Relaxed structures: GeSiO4

In GeSiO4, every Ge atom was replaced by C, Zr or Sn. Each began in the structure of GeSiO4, and the atoms and the lattice relaxed within its symmetry.

CSiO4 (P21), relaxed in PBE (VASP):
{"group": "P2_1", "cell": {"a": 4.522, "b": 4.374, "c": 6.281, "beta": 90.18}, "sites": [["C", "2a", 0.059, 0.688, 0.6065], ["O", "2a", 0.0346, 0.3424, 0.5727], ["O", "2a", 0.0975, 0.2456, 0.21], ["O", "2a", 0.356, 0.7301, 0.644], ["O", "2a", 0.4746, 0.6764, 0.0858], ["Si", "2a", 0.4437, 0.3175, 0.1475]]}

ZrSiO4 (P21), held on the lattice of GeSiO4, relaxed in PBE (VASP):
{"group": "P2_1", "cell": {"a": 5.079, "b": 5.115, "c": 7.144, "beta": 90.28}, "sites": [["O", "2a", 0.0369, 0.2965, 0.5974], ["O", "2a", 0.0918, 0.2917, 0.1266], ["O", "2a", 0.4645, 0.7674, 0.6881], ["O", "2a", 0.4693, 0.6378, 0.0499], ["Si", "2a", 0.4064, 0.3353, 0.1069], ["Zr", "2a", 0.0911, 0.6712, 0.6465]]}
